Relaxed structures: MoGe2

The crystal structure of MoGe2 was changed from Pnma to MoSi2 type or AlB2 type. The composition was held, and the atoms and the lattice relaxed within each structure's symmetry.

MoGe2 (Pnma), relaxed in RPBE (GPAW):
{"group": "Pnma", "cell": {"a": 6.437, "b": 3.493, "c": 8.681}, "sites": [["Ge", "4c", 0.0608, 0.75, 0.6328], ["Ge", "4c", 0.1363, 0.75, 0.0414], ["Mo", "4c", 0.249, 0.25, 0.8291]]}

MoGe2 (I4/mmm), relaxed in RPBE (GPAW):
{"group": "I4/mmm", "cell": {"a": 3.351, "c": 8.339}, "sites": [["Ge", "4e", 0, 0, 0.3382], ["Mo", "2a", 0, 0, 0]]}
